Relaxed structures from a DFT study of 3C-SiC (F-43m) with Ge on 6.25% of the Si sites (3.0×10²¹ cm⁻³); periodic array of neutral dopants, at the undoped r2SCAN lattice

They can include metastable forms, forms that only their symmetry keeps from distorting, and reference structures, such as a clean host or a free molecule. Many lattices were held, and may come from another functional.

A doped cell (GeSi15C16), relaxed in r2SCAN on the undoped crystal's lattice:
{"group": "I-43m", "cell": {"a": 8.713}, "sites": [["C", "8c", 0.1296, 0.1296, 0.1296], ["C", "24g", 0.1244, 0.1244, 0.6252], ["Ge", "2a", 0, 0, 0], ["Si", "6b", 0, 0, 0.5], ["Si", "24g", 0.0004, 0.2511, 0.2511]]}
